Relaxed structures from a DFT study of Ba on Mg's site in MgAl2O4 (Fd-3m)

They can include metastable forms and reference structures, such as a clean host or a free molecule. Learned potentials proposed many of the starting structures, and made any amorphous part.

A periodic cell (52 Al, 1 Ba, 25 Mg and 104 O atoms), relaxed in r2SCAN:
182
Lattice="12.1271 4.0424 0 4.0424 0 12.1271 0 -12.1271 4.0424" pbc="T T T"
Mg 9.05 0.987 1.003
O 1.903 -2.122 1.906
O 9.963 -2.092 1.89
O 4.14 0.127 1.9
O 12.236 0.094 1.915
Al 2.029 -4.037 2.029
Al 8.061 -2.006 2.011
Al 6.048 0.001 2.031
O 3.938 -4.147 2.134
O 6.152 -1.903 2.133
O 7.943 -0.11 2.141
Al 12.077 1.952 2.073
O 10.134 2.054 2.173
Mg 7.076 -5.036 3.018
Mg 3.041 -1.015 3.038
Mg 11.088 -1.005 3.033
O 11.834 -5.767 3.748
O 6.175 -8.191 3.925
O 3.939 -5.951 3.93
O 2.138 -4.152 3.932
O 10.138 -4.07 3.889
O 7.948 -1.907 3.93
O 6.15 -0.113 3.94
Al 8.086 -8.089 4.033
Al 2.03 -6.061 4.033
Al 10.034 -6.013 3.99
Al 4.045 -4.044 4.045
Al 12.081 -3.967 3.992
Al 6.052 -2.021 4.043
O 11.973 2.054 4.012
O 8.172 -6.173 4.146
O 12.24 -2.105 4.147
Al 8.059 -0.008 4.058
O 1.907 0.118 4.147
Al 10.068 1.99 4.077
O 4.147 -10.217 4.16
O 1.908 -7.974 4.157
O 9.999 -7.967 4.157
O 5.952 -3.933 4.151
O 4.149 -2.137 4.16
O 9.963 0.083 4.176
O 8.158 1.891 4.186
Mg 5.088 -7.044 5.039
Ba 1.008 -11.109 5.053
Mg 9.066 -2.998 5.061
Mg 5.079 1.007 5.096
Mg 13.151 0.98 5.079
O 10.003 -6.185 5.939
O 1.917 -6.148 5.95
O 12.252 -3.936 5.941
O 5.972 -10.208 5.954
O 8.17 -7.977 5.95
O 4.154 -3.936 5.957
O 5.952 -2.136 5.956
O 8.176 0.095 5.974
O 9.97 1.887 5.986
Al 4.114 -10.05 6.113
Al 10.031 -8.135 6.111
Al 2.074 -8.009 6.111
Al 8.089 -6.059 6.063
Al 6.07 -4.045 6.061
Al 4.044 -2.026 6.067
Al 12.127 -2.022 6.065
Al 2.03 -0.006 6.06
Al 10.096 -0.014 6.074
Al 8.071 2.015 6.087
O 4.012 -8.111 6.216
O 6.188 -5.944 6.176
O 7.982 -4.155 6.163
O 2.134 -1.913 6.173
O 10.224 -1.92 6.171
O 3.932 -0.116 6.177
O 12.016 -0.122 6.179
O 2.316 -9.808 6.357
O 11.831 -8.377 6.359
Mg 7.071 -9.092 7.103
Mg 3.044 -5.052 7.088
Mg 11.122 -5.056 7.069
Mg 7.074 -1.032 7.086
O 7.987 -5.952 7.966
O 6.19 -4.153 7.963
O 3.929 -1.912 7.975
O 12.028 -1.914 7.969
O 10.228 -0.123 7.971
O 4.012 -9.95 8.055
O 10.134 -8.236 8.052
O 2.175 -8.113 8.053
Al 4.075 -8.046 8.121
Al 6.081 -6.05 8.095
Al 8.102 -4.05 8.069
Al 10.122 -2.035 8.074
Al 4.035 -0.003 8.086
Al 12.13 -0.002 8.079
Al 14.145 2.023 8.081
Al 2.074 -10.056 8.157
Al 12.079 -8.134 8.157
O 5.984 -7.947 8.226
O 12.252 -6.187 8.187
O 4.18 -6.136 8.221
O 10.011 -3.944 8.18
O 8.221 -2.153 8.167
O 5.95 0.112 8.177
O 14.04 0.116 8.19
O 12.233 1.913 8.188
Mg 9.064 -7.063 9.124
Mg 5.047 -3.057 9.063
Mg 13.13 -2.998 9.126
Mg 9.126 1.02 9.065
O 12.24 -7.977 10.016
O 4.173 -7.937 10.031
O 14.043 -6.173 10.017
O 5.971 -6.149 10.015
O 8.22 -3.957 9.97
O 10.024 -2.153 9.97
Al 6.11 -0.045 10.036
O 4.156 0.12 10
O 12.234 0.116 9.988
O 14.03 1.919 9.987
Al 6.073 -8.066 10.13
Al 12.124 -6.059 10.103
Al 4.052 -6.035 10.119
Al 10.117 -4.055 10.089
O 6.213 -1.983 10.139
Al 8.117 -2.049 10.073
O 8.051 -0.146 10.139
Al 14.147 0.015 10.103
Al 12.123 2.025 10.098
O 6.175 -9.983 10.246
O 7.972 -8.193 10.243
O 10.22 -5.961 10.208
O 12.019 -4.156 10.203
O 3.93 -4.126 10.219
O 14.259 -1.88 10.218
O 10.215 2.137 10.209
Mg 3.029 -9.063 11.118
Mg 11.102 -9.104 11.114
Mg 7.098 -5.037 11.118
Mg 11.104 -1.006 11.092
Mg 15.152 3.027 11.11
O 6.355 -0.287 11.834
O 7.97 -9.99 12.037
O 6.178 -8.183 12.039
O 14.258 -8.199 12.012
O 3.923 -5.92 12.015
O 12.011 -5.949 12.003
O 10.219 -4.161 12.001
O 8.05 -1.982 11.976
O 14.249 -0.083 12.012
O 12.014 2.135 12.008
Al 6.065 -10.092 12.141
Al 8.087 -8.08 12.138
Al 10.112 -6.062 12.12
Al 4.031 -4.025 12.124
Al 12.117 -4.03 12.109
Al 6.111 -2.086 12.081
Al 14.134 -1.992 12.117
Al 8.153 -0.042 12.078
O 4.147 -10.211 12.217
O 9.999 -7.973 12.239
O 8.203 -6.167 12.239
O 5.955 -3.944 12.242
O 14.015 -3.896 12.208
O 12.217 -2.109 12.219
O 10.012 0.118 12.236
O 4.162 -2.116 12.251
Mg 13.112 -7.084 13.103
Mg 5.06 -7.026 13.112
Mg 9.124 -3.059 13.143
O 5.941 -10.222 14.049
O 8.202 -7.963 14.041
O 10.003 -6.167 14.035
O 12.204 -3.904 14.01
Al 3.991 -10.053 14.077
Al 10.109 -8.079 14.146
Al 8.092 -6.055 14.147
Al 14.115 -4.002 14.115
O 3.891 -8.11 14.18
O 14.18 -5.908 14.179
O 12.018 -8.193 14.252
O 6.182 -5.946 14.257
Mg 7.081 -9.085 15.15
Al 10.104 -10.094 16.161

A periodic cell (52 Al, 1 Ba, 25 Mg and 104 O atoms, charge +2), relaxed in r2SCAN:
182
Lattice="12.1271 4.0424 0 4.0424 0 12.1271 0 -12.1271 4.0424" pbc="T T T"
Mg 9.086 0.993 0.998
O 1.912 -2.109 1.895
O 9.971 -2.123 1.889
O 12.245 0.108 1.898
O 4.107 0.193 1.943
Al 2.032 -4.014 1.991
Al 8.072 -2.027 2.007
Al 6.094 -0.029 2.029
Al 12.1 1.99 2.021
O 3.939 -4.152 2.132
O 6.145 -1.905 2.122
O 7.967 -0.125 2.123
O 10.178 2.091 2.14
Mg 7.078 -5.051 3.025
Mg 3.069 -1.073 3.039
Mg 11.079 -0.982 2.991
O 11.933 -5.868 3.837
O 6.164 -8.206 3.945
O 3.903 -5.957 3.933
O 2.136 -4.112 3.9
O 10.157 -4.113 3.881
O 7.946 -1.915 3.92
O 6.148 -0.106 3.922
Al 8.093 -8.082 4.035
Al 1.993 -5.97 3.956
Al 10.08 -6.05 4.013
Al 4.052 -4.043 4.042
Al 12.037 -3.973 3.953
Al 6.06 -2.033 4.047
Al 10.074 1.98 4.047
O 11.986 2.076 3.961
O 1.907 -7.981 4.119
O 9.993 -7.969 4.145
O 8.192 -6.17 4.149
O 12.239 -2.081 4.094
Al 8.07 -0.018 4.05
O 1.91 0.06 4.146
O 4.111 -10.181 4.233
O 5.955 -3.943 4.151
O 4.163 -2.144 4.169
O 9.968 0.085 4.158
O 8.177 1.878 4.17
Mg 5.063 -7.051 5.035
Mg 9.065 -3.024 5.042
Mg 5.056 0.986 5.082
Mg 13.132 0.988 5.063
Ba 1.326 -10.77 5.394
O 12.185 -3.866 5.837
O 8.207 -7.96 5.941
Al 2.026 -7.783 5.898
O 10.033 -6.166 5.949
O 1.897 -6.04 5.908
O 6.064 -10.202 5.968
O 4.16 -3.943 5.953
O 5.956 -2.137 5.956
Al 12.054 -1.97 6.017
O 8.168 0.097 5.96
O 9.969 1.891 5.966
Al 4.314 -10.064 6.104
Al 10.088 -8.104 6.065
Al 8.104 -6.056 6.057
Al 6.071 -4.05 6.061
Al 4.053 -2.042 6.078
Al 10.073 0.001 6.068
Al 8.069 2.006 6.071
O 3.852 -8.226 6.168
O 6.178 -5.965 6.174
O 7.977 -4.158 6.17
O 2.132 -1.955 6.195
O 10.184 -1.902 6.158
O 3.902 -0.122 6.178
O 11.989 -0.101 6.169
Al 14.121 3.944 6.16
O 11.935 -8.288 6.251
Mg 7.173 -9.072 7.099
Mg 3.055 -5.012 7.109
Mg 11.141 -5.029 7.099
Mg 7.071 -1.027 7.086
O 1.687 -8.875 7.309
O 3.849 -10.002 7.948
O 12.002 -1.918 7.932
O 10.154 -8.247 8.005
O 7.985 -5.96 7.967
O 6.184 -4.156 7.97
O 3.938 -1.928 7.979
O 10.21 -0.119 7.973
Al 12.036 -8.179 8.148
Al 4.142 -8.045 8.124
Al 6.096 -6.046 8.083
Al 8.093 -4.045 8.077
Al 10.091 -2.023 8.075
Al 4.044 -0.016 8.1
Al 12.113 0 8.082
Al 14.155 1.99 8.119
O 5.973 -7.998 8.175
O 2.273 -7.88 8.229
O 4.192 -6.166 8.186
O 10.003 -3.938 8.193
O 8.203 -2.14 8.191
O 5.952 0.108 8.189
O 14.028 0.097 8.212
O 12.233 1.897 8.21
O 12.184 -6.303 8.255
Al 2.029 -10.295 8.381
Mg 9.077 -7.083 9.104
Mg 5.068 -3.039 9.092
Mg 9.099 1.01 9.073
Mg 12.985 -2.888 9.244
O 4.183 -7.983 10.003
O 12.241 -8.042 10.042
O 5.97 -6.184 9.989
O 8.2 -3.942 9.987
O 10.017 -2.145 9.988
O 4.154 0.108 9.991
O 12.229 0.089 10
O 14.038 1.9 10.013
Al 6.085 -8.087 10.131
O 14.026 -6.221 10.122
Al 4.062 -6.047 10.117
Al 10.088 -4.062 10.104
Al 8.097 -2.032 10.096
Al 6.071 -0.015 10.082
Al 14.151 0.005 10.121
Al 12.131 2.013 10.106
O 6.157 -9.995 10.216
O 7.966 -8.206 10.22
Al 12.058 -6.12 10.157
O 10.188 -5.981 10.232
O 3.941 -4.151 10.209
O 12.001 -4.207 10.205
O 6.198 -1.93 10.188
O 14.279 -1.899 10.222
O 8.009 -0.109 10.202
O 10.199 2.123 10.224
Mg 11.082 -9.14 11.146
Mg 7.083 -5.054 11.111
Mg 11.08 -0.993 11.128
Mg 15.167 3.039 11.124
Mg 3.049 -9.065 11.163
O 6.235 -0.176 11.942
O 7.963 -9.998 12.021
O 6.174 -8.198 12.027
O 11.991 -5.974 12.03
O 3.936 -5.948 12.007
O 10.208 -4.168 12.006
O 8.009 -1.923 12.014
O 14.262 -0.112 12.016
O 12.019 2.124 12.009
Al 6.06 -10.11 12.132
O 14.255 -8.236 12.056
Al 8.085 -8.089 12.128
Al 10.087 -6.073 12.141
Al 12.105 -4.051 12.122
Al 4.045 -4.037 12.118
Al 6.068 -2.037 12.099
Al 14.143 -2.012 12.127
Al 8.105 -0.028 12.096
Al 10.143 2.029 12.101
O 4.153 -10.225 12.232
O 9.988 -7.985 12.246
O 8.188 -6.177 12.239
O 5.964 -3.928 12.224
O 14.009 -3.919 12.213
O 4.154 -2.138 12.23
O 12.217 -2.13 12.207
O 9.974 0.138 12.263
Mg 5.058 -7.054 13.116
Mg 13.118 -7.094 13.138
Mg 9.106 -3.057 13.129
O 5.948 -10.218 14.05
O 8.201 -7.965 14.035
O 9.99 -6.175 14.049
O 12.205 -3.923 14.013
Al 4.016 -10.099 14.117
Al 10.105 -8.083 14.148
Al 8.088 -6.058 14.139
Al 14.111 -4.037 14.112
O 3.903 -8.157 14.201
O 6.176 -5.935 14.231
O 14.222 -5.939 14.213
O 12.003 -8.205 14.263
Mg 7.102 -9.086 15.104

A periodic cell (52 Al, 1 Ba, 25 Mg and 104 O atoms, charge +1, atomic moments summing to 0.9 μB), relaxed in r2SCAN:
182
Lattice="12.1271 4.0424 0 4.0424 0 12.1271 0 -12.1271 4.0424" pbc="T T T"
Mg 9.066 0.994 1.004
O 1.916 -2.115 1.88
O 9.978 -2.107 1.896
O 4.132 0.11 1.877
O 12.241 0.101 1.907
Al 2.028 -4.053 2.031
Al 8.072 -2.013 2.015
Al 6.066 -0.003 2.033
O 3.932 -4.152 2.13
O 6.159 -1.905 2.13
O 7.959 -0.11 2.139
Al 12.092 1.964 2.056
O 10.171 2.084 2.152
Mg 7.072 -5.043 3.02
Mg 3.045 -1.022 3.044
Mg 11.096 -1.004 3.029
O 11.851 -5.788 3.822
O 6.168 -8.199 3.926
O 3.932 -5.955 3.928
O 2.135 -4.147 3.926
O 10.15 -4.087 3.898
O 7.954 -1.906 3.929
O 6.153 -0.111 3.932
Al 8.083 -8.091 4.032
Al 2.028 -6.062 4.033
Al 10.029 -6.021 4.017
Al 4.044 -4.047 4.045
Al 12.084 -3.966 4.016
Al 6.056 -2.025 4.042
O 11.994 2.085 3.975
O 4.135 -10.245 4.146
O 8.169 -6.179 4.146
O 5.95 -3.936 4.146
O 12.241 -2.105 4.145
Al 8.07 -0.005 4.05
O 1.903 0.119 4.139
Al 10.077 2.001 4.067
O 1.902 -7.984 4.16
O 10.006 -7.965 4.159
O 4.151 -2.139 4.156
O 9.977 0.097 4.162
O 8.169 1.897 4.169
Ba 1.122 -11.22 4.94
Mg 5.072 -7.055 5.04
Mg 9.069 -3.006 5.059
Mg 5.069 1.007 5.079
Mg 13.147 0.991 5.069
O 5.962 -10.218 5.947
O 8.168 -7.981 5.947
O 9.986 -6.18 5.946
O 1.915 -6.149 5.945
O 12.242 -3.922 5.945
O 4.152 -3.937 5.955
O 5.951 -2.139 5.95
O 8.184 0.101 5.96
O 9.979 1.895 5.974
Al 4.1 -10.069 6.095
Al 10.03 -8.111 6.104
Al 2.044 -8.009 6.104
Al 8.075 -6.063 6.063
Al 6.065 -4.048 6.057
Al 4.043 -2.028 6.063
Al 12.125 -2.011 6.063
Al 2.027 -0.009 6.061
Al 10.101 -0.008 6.066
Al 8.075 2.017 6.074
O 3.978 -8.15 6.194
O 6.176 -5.952 6.172
O 7.975 -4.159 6.16
O 2.133 -1.912 6.169
O 10.222 -1.915 6.164
O 3.929 -0.116 6.168
O 12.017 -0.114 6.173
O 2.24 -9.83 6.335
O 11.853 -8.304 6.334
Mg 7.067 -9.097 7.092
Mg 3.039 -5.052 7.082
Mg 11.123 -5.061 7.064
Mg 7.087 -1.038 7.06
O 3.979 -9.973 8.016
O 10.15 -8.227 8.037
O 2.162 -8.13 8.037
O 7.978 -5.961 7.965
O 6.186 -4.16 7.96
O 3.931 -1.91 7.973
O 12.028 -1.912 7.966
O 10.228 -0.123 7.965
Al 4.061 -8.058 8.111
Al 6.072 -6.06 8.087
Al 8.1 -4.059 8.063
Al 10.126 -2.036 8.066
Al 4.03 -0.007 8.072
Al 12.132 -0.001 8.077
O 5.954 0.106 8.147
Al 14.143 2.019 8.078
Al 2.046 -10.063 8.158
Al 12.084 -8.11 8.156
O 5.966 -7.963 8.211
O 4.169 -6.151 8.209
O 12.244 -6.18 8.2
O 10.011 -3.948 8.177
O 8.22 -2.157 8.162
O 14.043 0.114 8.189
O 12.233 1.911 8.188
Mg 9.069 -7.067 9.119
Mg 5.037 -3.07 9.054
Mg 13.13 -3.005 9.119
Mg 9.134 1.026 9.055
O 4.165 -7.957 10.018
O 12.242 -7.979 10.017
O 5.961 -6.165 10.004
O 14.044 -6.178 10.019
O 8.219 -3.965 9.968
O 10.027 -2.157 9.968
Al 6.118 -0.058 9.966
O 4.181 0.105 10.01
O 12.238 0.113 9.986
O 14.032 1.913 9.986
Al 6.067 -8.075 10.118
Al 4.046 -6.051 10.112
Al 12.125 -6.063 10.112
Al 10.122 -4.062 10.088
Al 8.132 -2.07 10.057
O 6.223 -1.994 10.131
O 8.057 -0.16 10.132
Al 14.146 0.007 10.1
Al 12.125 2.021 10.097
O 6.172 -9.987 10.229
O 7.968 -8.195 10.234
O 10.222 -5.965 10.212
O 12.024 -4.16 10.209
O 3.932 -4.138 10.22
O 14.258 -1.891 10.22
O 10.215 2.132 10.214
Mg 3.032 -9.075 11.121
Mg 11.106 -9.104 11.115
Mg 7.101 -5.066 11.102
Mg 11.129 -1.023 11.088
Mg 15.144 3.018 11.104
O 6.415 -0.353 11.772
O 7.968 -9.995 12.028
O 6.174 -8.193 12.035
O 14.261 -8.199 12.018
O 12.016 -5.953 12.01
O 3.923 -5.938 12.016
O 10.223 -4.165 12.002
O 8.058 -1.994 11.966
O 14.255 -0.09 12.014
O 12.019 2.134 12.009
Al 6.067 -10.092 12.122
Al 8.088 -8.083 12.131
Al 10.111 -6.069 12.123
Al 4.027 -4.045 12.122
Al 12.123 -4.038 12.116
Al 6.12 -2.159 12.071
Al 14.138 -2.006 12.121
Al 8.222 -0.055 12.068
O 4.154 -10.22 12.226
O 9.999 -7.979 12.238
O 8.202 -6.175 12.238
O 5.957 -3.977 12.235
O 14.026 -3.914 12.223
O 4.185 -2.111 12.235
O 12.228 -2.122 12.227
O 10.04 0.11 12.231
Mg 13.119 -7.085 13.116
Mg 5.057 -7.045 13.119
Mg 9.133 -3.071 13.151
O 8.201 -7.969 14.036
O 10 -6.171 14.036
O 12.214 -3.916 14.019
O 5.953 -10.249 14.057
Al 4.006 -10.072 14.088
Al 10.11 -8.081 14.143
Al 8.091 -6.062 14.145
Al 14.122 -4.014 14.127
O 3.91 -8.15 14.21
O 14.214 -5.931 14.21
O 12.018 -8.196 14.256
O 6.178 -5.955 14.259
Mg 7.085 -9.08 15.143
Al 10.116 -10.094 16.16

A periodic cell (24 Al, 1 Ba, 11 Mg and 48 O atoms, charge +2), relaxed in r2SCAN:
84
Lattice="-8.0847 -4.0424 4.0424 -4.0424 4.0424 8.0847 -4.0424 8.0847 -4.0424" pbc="T T T"
Al -4.061 6.009 -2.034
Al -6.08 8.055 -2.019
O -5.992 6.122 -1.894
O -9.936 3.832 -0.187
O -4.167 6.082 -0.109
O -6.006 7.893 -0.079
Al -2.044 2.006 -0.022
Al -8.072 3.973 -0.034
Al -6.055 6.012 -0.037
O -3.934 1.89 0.121
O -6.198 4.124 0.119
O -8.021 5.924 0.153
Mg -7.061 0.979 1.002
Mg -7.106 9.06 0.984
Ba -10.782 5.422 1.373
O -3.93 0.093 1.911
O -10.231 1.866 1.884
O -2.096 1.891 1.918
O -8.023 4.194 1.921
O -6.073 5.924 1.906
Al -4.013 1.996 2.023
Al -6.014 4 1.999
Al -7.822 6.053 2.025
O -8.209 -0.117 2.088
O -5.96 2.118 2.108
O -4.134 3.89 2.127
O -8.314 7.853 2.084
O -12.316 3.805 2.188
Mg -5.045 -0.997 3.012
Mg -9.099 2.96 2.99
Mg -4.988 7.027 3.066
O -10.595 7.379 3.543
O -8.279 -1.872 3.835
O -10.036 -0.113 3.89
O -4.18 2.107 3.928
O -5.96 3.959 3.878
O -8.332 6.157 3.864
O -9.771 8.581 3.928
Al -8.145 0.031 3.976
Al -6.084 2.075 3.977
Al -4.028 4.016 4.039
Al -7.989 8.096 4.033
O -7.971 1.92 4.102
Al -12.197 3.916 4.084
O -10.218 4.074 4.139
O -6.173 8.133 4.107
O -7.934 9.987 4.122
O -6.182 0.082 4.18
O -12.057 5.771 4.151
Al -10.096 5.842 4.341
Mg -7.09 5.014 5.036
Mg -11.111 0.965 5.061
Mg -11.233 9.159 5.113
O -8.009 0.152 5.862
O -6.197 2.077 5.873
O -3.927 4.129 5.934
O -7.989 8.137 5.909
Al -6.08 0.322 6.014
Al -8.143 2.059 6.012
O -12.004 4.084 5.977
Al -14.158 8.033 6.045
Al -6.071 8.045 6.048
O -10.238 5.897 6.073
Al -12.186 5.984 6.082
O -5.988 6.153 6.121
O -12.217 7.888 6.138
O -10.018 2.098 6.176
Al -10.145 3.948 6.153
O -8.253 3.944 6.154
O -14.055 6.094 6.154
Mg -9.06 -1.01 7.099
Mg -5.027 3.079 7.106
Mg -9.073 7.069 7.118
O -8.202 2.116 7.926
O -9.995 3.877 8.009
O -12.238 6.113 7.977
Al -10.094 1.972 8.109
Al -8.085 4.028 8.082
Al -14.135 6.03 8.072
O -10.196 0.073 8.197
O -11.986 1.871 8.197
O -6.195 4.139 8.195
O -10.189 1.871 10.019
Al -12.137 1.995 10.076

A periodic cell (24 Al, 12 Mg and 48 O atoms), relaxed in HSE06:
84
Lattice="-8.0847 -4.0424 4.0424 -4.0424 4.0424 8.0847 -4.0424 8.0847 -4.0424" pbc="T T T"
Al -2.021 4.042 -2.021
Al -4.042 6.064 -2.021
O -5.954 6.173 -1.911
O -9.996 3.933 -0.11
O -4.152 6.173 -0.11
O -5.954 7.975 -0.11
Al -2.021 2.021 0
Al -8.085 4.042 0
Al -6.064 6.064 0
O -3.933 1.911 0.11
O -6.173 4.152 0.11
O -7.975 5.954 0.11
Mg -7.074 1.011 1.011
Mg -11.117 5.053 1.011
Mg -7.074 9.095 1.011
O -3.933 0.11 1.911
O -10.216 1.911 1.911
O -2.131 1.911 1.911
O -7.975 4.152 1.911
O -6.173 5.954 1.911
Al -2.021 0 2.021
Al -4.042 2.021 2.021
Al -6.064 4.042 2.021
Al -8.085 6.064 2.021
O -8.194 -0.11 2.131
O -5.954 2.131 2.131
O -12.237 3.933 2.131
O -4.152 3.933 2.131
O -9.996 6.173 2.131
O -8.195 7.975 2.131
Mg -5.053 -1.011 3.032
Mg -9.095 3.032 3.032
Mg -5.053 7.074 3.032
O -8.194 -1.911 3.933
O -9.996 -0.11 3.933
O -4.152 2.131 3.933
O -5.954 3.933 3.933
O -8.195 6.173 3.933
O -9.996 7.975 3.933
Al -8.085 0 4.042
Al -6.064 2.021 4.042
Al -12.127 4.042 4.042
Al -4.042 4.042 4.042
Al -10.106 6.064 4.042
Al -8.085 8.085 4.042
O -6.173 0.11 4.152
O -7.975 1.911 4.152
O -10.216 4.152 4.152
O -12.017 5.954 4.152
O -6.173 8.195 4.152
O -7.975 9.996 4.152
Mg -11.117 1.011 5.053
Mg -7.074 5.053 5.053
Mg -11.116 9.095 5.053
O -7.975 0.11 5.954
O -6.173 1.911 5.954
O -12.017 4.152 5.954
O -3.933 4.152 5.954
O -10.216 5.954 5.954
O -7.975 8.194 5.954
Al -6.064 0 6.064
Al -8.085 2.021 6.064
Al -10.106 4.042 6.064
Al -12.127 6.064 6.064
O -9.996 2.131 6.173
O -8.194 3.933 6.173
O -14.039 6.173 6.173
O -5.954 6.173 6.173
O -12.237 7.975 6.173
Mg -9.095 -1.011 7.074
Mg -5.053 3.032 7.074
Mg -9.095 7.074 7.074
O -8.195 2.131 7.975
O -9.996 3.933 7.975
O -12.237 6.173 7.975
Al -10.106 2.021 8.085
Al -8.085 4.042 8.085
Al -14.148 6.064 8.085
O -10.216 0.11 8.195
O -12.017 1.911 8.195
O -6.173 4.152 8.195
O -10.216 1.911 9.996
Al -10.106 0 10.106
Al -12.127 2.021 10.106

A periodic cell (24 Al, 1 Ba, 11 Mg and 48 O atoms, charge +2), relaxed in HSE06:
84
Lattice="-8.0847 -4.0424 4.0424 -4.0424 4.0424 8.0847 -4.0424 8.0847 -4.0424" pbc="T T T"
Al -4.05 6.022 -2.038
O -5.984 6.129 -1.912
O -9.937 3.836 -0.199
O -4.166 6.1 -0.116
O -6.003 7.904 -0.092
Al -2.036 2.015 -0.043
Al -8.07 3.978 -0.041
Al -6.048 6.026 -0.048
O -3.926 1.898 0.098
O -6.195 4.137 0.102
O -8.021 5.943 0.153
Mg -7.05 0.985 0.983
Mg -7.089 9.08 0.969
Ba -10.786 5.392 1.331
O -3.914 0.1 1.885
O -10.225 1.89 1.867
O -2.091 1.897 1.899
O -8.014 4.204 1.905
O -6.071 5.933 1.897
Al -2.026 -0.02 2.007
Al -4.004 2.007 1.999
Al -6.007 4.012 1.982
Al -7.822 6.072 2.028
O -8.208 -0.104 2.065
O -5.948 2.132 2.083
O -4.128 3.899 2.113
O -8.279 7.909 2.088
O -12.311 3.825 2.18
Mg -5.024 -1.003 2.975
Mg -9.084 2.972 2.98
Mg -4.985 7.041 3.06
O -10.424 7.254 3.222
O -8.271 -1.861 3.822
O -10.032 -0.099 3.871
Al -8.153 0.034 3.949
Al -6.075 2.091 3.945
O -4.174 2.112 3.906
O -5.95 3.957 3.87
O -8.277 6.139 3.864
Al -4.02 4.022 4.024
Al -8.001 8.094 4.037
O -6.173 0.087 4.102
O -7.948 1.928 4.089
Al -12.195 3.943 4.075
O -10.219 4.087 4.109
O -6.174 8.147 4.099
O -9.868 8.227 4.111
O -7.956 9.969 4.117
O -12.06 5.811 4.185
Al -10.087 5.851 4.305
Mg -11.109 0.976 5.044
Mg -7.076 5.018 5.03
Mg -11.249 9.18 5.129
O -8.015 0.159 5.826
Al -6.048 0.284 5.876
O -6.173 2.028 5.889
O -3.92 4.132 5.92
O -7.965 8.159 5.917
Al -8.13 2.044 6.006
O -11.991 4.085 5.966
O -10.215 5.895 6.044
Al -14.15 8.034 6.033
Al -6.065 8.059 6.031
O -8.232 3.93 6.137
Al -10.131 3.954 6.136
Al -12.179 5.992 6.073
O -14.05 6.101 6.147
O -5.979 6.163 6.108
O -12.219 7.9 6.136
O -10.007 2.103 6.158
Mg -9.053 -1.009 7.077
Mg -5.015 3.073 7.092
Mg -9.07 7.082 7.092
O -8.19 2.116 7.915
O -9.979 3.883 7.992
O -12.228 6.119 7.962
Al -10.087 1.979 8.089
Al -8.071 4.034 8.058
Al -14.14 6.033 8.055
O -10.191 0.077 8.183
O -11.978 1.876 8.185
O -6.181 4.144 8.176
O -10.183 1.873 9.997
Al -12.133 2.004 10.064

A periodic cell (24 Al, 1 Ba, 11 Mg and 48 O atoms), relaxed in HSE06:
84
Lattice="-8.0847 -4.0424 4.0424 -4.0424 4.0424 8.0847 -4.0424 8.0847 -4.0424" pbc="T T T"
Al -4.091 6.013 -1.979
Al -6.138 8.042 -1.973
O -6.031 6.12 -1.866
O -4.341 7.806 -1.731
Al -2.085 2.07 -0.044
Al -8.018 3.989 -0.044
Al -6.093 6.042 0.024
O -4.2 6.113 -0.042
O -6.03 7.932 -0.046
O -3.951 1.913 0.109
O -6.167 4.127 0.128
O -8.005 5.921 0.137
Mg -7.031 1.009 0.99
Ba -11.118 5.039 1.002
Mg -7.09 9.109 1.001
O -3.957 0.113 1.908
O -2.131 1.905 1.904
O -10.236 1.953 1.888
O -7.985 4.143 1.911
O -6.172 5.931 1.937
Al -10.118 0.039 2.005
Al -4.043 2.026 2.025
Al -6.074 4.027 2.035
O -8.221 -0.036 2.067
O -5.95 2.125 2.14
O -4.16 3.92 2.145
Al -8.027 6.095 2.07
Al -10.061 8.145 2.062
O -8.141 8.039 2.167
O -9.827 6.343 2.297
Mg -5.049 -1.021 3.038
Mg -9.094 3.017 3.03
Mg -5.063 7.084 3.03
O -8.364 -1.733 3.759
O -10.056 -0.036 3.903
O -4.157 2.133 3.93
O -5.952 3.92 3.939
Al -8.122 0.065 4.001
Al -6.058 2.014 4.04
Al -4.049 4.039 4.043
O -8.135 6.208 3.988
O -9.956 8.04 3.982
Al -12.167 3.989 4.106
O -10.212 4.144 4.139
O -11.986 5.921 4.12
Al -10.053 6.095 4.096
Al -8.072 8.119 4.052
O -6.17 8.212 4.143
O -6.176 0.102 4.16
O -7.967 1.924 4.157
O -7.959 10.041 4.164
Mg -11.122 9.109 5.034
Mg -11.133 1.01 5.093
Mg -7.073 5.033 5.05
O -7.963 0.102 5.947
O -6.171 1.926 5.952
Al -10.088 4.027 6.05
O -11.995 4.127 5.957
O -3.921 4.164 5.953
O -10.187 5.931 5.951
Al -12.1 6.042 6.032
Al -14.096 8.043 5.986
O -7.98 8.212 5.954
Al -8.083 2.014 6.066
O -13.99 6.12 6.092
O -6.01 6.215 6.113
O -12.17 7.932 6.093
O -9.983 2.125 6.174
O -8.185 3.92 6.172
Mg -9.085 -1.021 7.074
Mg -5.052 3.041 7.071
Mg -9.093 7.083 7.061
O -13.856 7.807 7.783
O -12.165 6.113 7.924
O -8.193 2.133 7.967
O -9.978 3.92 7.963
Al -14.102 6.014 8.033
Al -10.099 2.026 8.08
Al -8.08 4.039 8.075
O -10.215 0.112 8.167
O -12.015 1.913 8.173
O -6.17 4.164 8.202
O -10.22 1.905 9.993
Al -12.168 2.07 10.039
